Relaxed structures: MnCoB2

One point defect at a time was put into MnCoB2: B vacancy (site 1 of 2); Mn vacancy; Mn-on-Co antisite. The perfect cell has 32 atoms. Its lattice was held, and the atoms relaxed.

A neutral B vacancy (site 1 of 2) in MnCoB2 (Pmc21), 32-atom cell, spin-polarized, relaxed in r2SCAN:
31
Lattice="0 3.974 5.4274 0 -3.974 5.4274 5.9533 -3.974 0" pbc="T T T"
B 2.979 -1.499 0.794
B 1.485 -0.579 1.161
Co 4.502 -2.528 2.008
Mn 2.999 -0.505 2.726
Mn 0 -0.476 2.76
B 2.997 -2.482 3.512
B 0 -2.447 3.529
B 4.458 -3.451 3.89
B 1.483 -3.364 3.864
B 1.495 0.523 3.89
Co 4.525 -1.458 4.586
Co 4.428 -5.433 4.672
Co 1.525 -1.459 4.672
Mn 0 -3.475 5.449
Mn 2.952 -3.48 5.431
Mn 0 0.502 5.376
Mn 3.002 0.494 5.431
B 0 -1.486 6.208
B 2.975 -1.499 6.221
B 0 2.464 6.237
B 4.46 -4.522 6.559
B 4.469 -0.579 6.588
B 1.494 -0.548 6.559
Co 1.451 -2.528 7.435
Co 4.438 -2.517 7.357
Co 1.515 1.457 7.357
Mn 0 -0.504 8.152
Mn 2.955 -0.505 8.153
B 2.956 -2.482 8.94
B 4.47 -3.364 9.291
Co 1.428 -1.458 10.014

A neutral B vacancy (site 1 of 2) in MnCoB2 (Pmc21), 32-atom cell, spin-polarized, relaxed in PBEsol:
31
Lattice="0 3.9523 5.2759 0 -3.9523 5.2759 5.9951 -3.9523 0" pbc="T T T"
B 2.991 -1.497 0.769
B 1.495 -0.539 1.133
Co 4.494 -2.497 1.92
Mn 3.008 -0.49 2.645
Mn 0 -0.453 2.675
B 3.017 -2.451 3.405
B 0 -2.446 3.424
B 1.503 -3.387 3.763
B 4.495 -3.426 3.769
B 1.5 0.526 3.769
Co 4.482 -5.411 4.535
Co 1.513 -1.459 4.535
Co 4.558 -1.465 4.497
Mn 0 0.479 5.22
Mn 0 -3.457 5.294
Mn 2.992 -3.473 5.279
Mn 3.004 0.479 5.279
B 3.004 -1.497 6.045
B 0 2.462 6.044
B 0 -1.498 6.067
B 4.497 -4.499 6.396
B 1.498 -0.547 6.396
B 4.5 -0.539 6.409
Co 4.505 -2.502 7.148
Co 1.49 1.451 7.148
Co 1.501 -2.497 7.196
Mn 0 -0.494 7.934
Mn 2.987 -0.49 7.921
B 2.979 -2.451 8.681
B 4.493 -3.387 9.039
Co 1.438 -1.465 9.772

A neutral Mn vacancy in MnCoB2 (Pmc21), 32-atom cell, spin-polarized, relaxed in r2SCAN:
31
Lattice="0 3.974 5.4274 0 -3.974 5.4274 5.9533 -3.974 0" pbc="T T T"
B 2.974 -1.504 0.788
B 1.471 -0.543 1.128
Co 4.491 -2.512 1.92
Mn 0 -0.523 2.702
Mn 2.958 -0.497 2.708
B 2.976 -2.473 3.515
B 0 1.508 3.496
B 0 -2.508 3.602
B 1.476 -3.413 3.888
B 4.472 -3.405 3.857
B 1.482 0.569 3.857
Co 4.48 -5.472 4.694
Co 1.474 -1.498 4.694
Co 4.496 -1.423 4.678
Mn 2.988 -3.483 5.431
Mn 0 0.504 5.43
Mn 2.965 0.491 5.431
B 0 -1.516 6.219
B 2.979 -1.504 6.215
B 0 2.553 6.189
B 4.47 -4.559 6.585
B 1.483 -0.585 6.585
B 4.482 -0.543 6.556
Co 1.462 -2.512 7.348
Co 4.437 -2.53 7.363
Co 1.516 1.444 7.363
Mn 2.995 -0.497 8.135
Mn 0 -0.463 8.153
B 2.977 -2.473 8.943
B 4.477 -3.413 9.316
Co 1.458 -1.423 10.105

A neutral Mn vacancy in MnCoB2 (Pmc21), 32-atom cell, spin-polarized, relaxed in PBEsol:
31
Lattice="0 3.9523 5.2759 0 -3.9523 5.2759 5.9951 -3.9523 0" pbc="T T T"
B 2.992 -1.501 0.748
B 1.489 -0.518 1.11
Co 4.506 -2.499 1.866
Mn 0 -0.503 2.631
Mn 2.992 -0.482 2.64
B 2.998 -2.454 3.417
B 0 1.487 3.382
B 0 -2.502 3.469
B 1.483 -3.417 3.795
B 4.505 -3.41 3.755
B 1.49 0.542 3.755
Co 4.536 -5.444 4.541
Co 1.459 -1.492 4.541
Co 4.562 -1.424 4.536
Mn 3.006 -3.475 5.274
Mn 0 0.497 5.282
Mn 2.989 0.478 5.274
B 0 -1.495 6.045
B 3.003 -1.501 6.023
B 0 2.508 6.065
B 4.494 -4.506 6.402
B 1.501 -0.554 6.402
B 4.506 -0.518 6.386
Co 1.489 -2.499 7.142
Co 4.476 -2.495 7.173
Co 1.52 1.457 7.173
Mn 0 -0.469 7.917
Mn 3.003 -0.482 7.916
B 2.998 -2.454 8.693
B 4.512 -3.417 9.071
Co 1.433 -1.424 9.812

A neutral Mn-on-Co antisite in MnCoB2 (Pmc21), 32-atom cell, spin-polarized, relaxed in r2SCAN:
32
Lattice="0 3.974 5.4274 0 -3.974 5.4274 5.9533 -3.974 0" pbc="T T T"
B 2.983 -1.514 0.797
B 1.488 -0.599 1.142
Co 4.517 -2.521 1.953
Mn 0.013 -0.513 2.727
Mn 2.963 -0.513 2.727
B 5.944 -6.447 3.511
B 2.986 -2.473 3.511
B 5.95 -2.481 3.531
B 1.488 -3.399 3.86
B 4.471 -3.416 3.879
B 1.488 0.535 3.907
Co 4.466 -5.434 4.659
Co 1.488 -1.452 4.7
Co 4.464 -1.46 4.659
Mn 0.013 -3.484 5.428
Mn 2.964 -3.484 5.428
Mn 5.94 -3.466 5.442
Mn 2.99 0.508 5.442
B 5.945 -5.449 6.198
B 2.985 -1.475 6.198
B 5.947 -1.514 6.224
B 4.453 -4.534 6.574
B 4.477 -0.56 6.574
B 1.488 -0.513 6.58
Mn 1.488 -2.512 7.352
Co 4.413 -2.521 7.381
Co 1.488 1.446 7.378
Mn 5.939 -4.459 8.138
Mn 2.991 -0.485 8.138
B 2.98 -2.481 8.958
B 4.459 -3.416 9.307
Co 1.488 -1.448 10.024

A neutral Mn-on-Co antisite in MnCoB2 (Pmc21), 32-atom cell, spin-polarized, relaxed in PBEsol:
32
Lattice="0 3.9523 5.2759 0 -3.9523 5.2759 5.9951 -3.9523 0" pbc="T T T"
B 3.005 -1.504 0.771
B 1.499 -0.572 1.111
Co 4.54 -2.498 1.897
Mn 0.017 -0.5 2.645
Mn 2.98 -0.5 2.645
B 5.987 -6.416 3.408
B 3.006 -2.464 3.408
B 0.002 1.489 3.429
B 1.499 -3.411 3.759
B 4.504 -3.414 3.771
B 1.499 0.527 3.796
Co 4.498 -5.406 4.525
Co 4.494 -1.454 4.525
Co 1.499 -1.465 4.558
Mn 0.009 -3.471 5.278
Mn 2.988 -3.471 5.278
Mn 5.985 -3.456 5.291
Mn 3.008 0.497 5.291
B 5.988 -5.419 6.024
B 3.005 -1.467 6.024
B 5.988 -1.504 6.047
B 4.486 -4.492 6.4
B 1.499 -0.507 6.403
B 4.507 -0.539 6.4
Mn 1.499 -2.491 7.149
Co 4.453 -2.498 7.173
Co 1.499 1.451 7.177
Mn 5.986 -4.427 7.909
Mn 3.007 -0.475 7.909
B 2.996 -2.463 8.704
B 4.489 -3.414 9.047
Co 1.499 -1.456 9.763
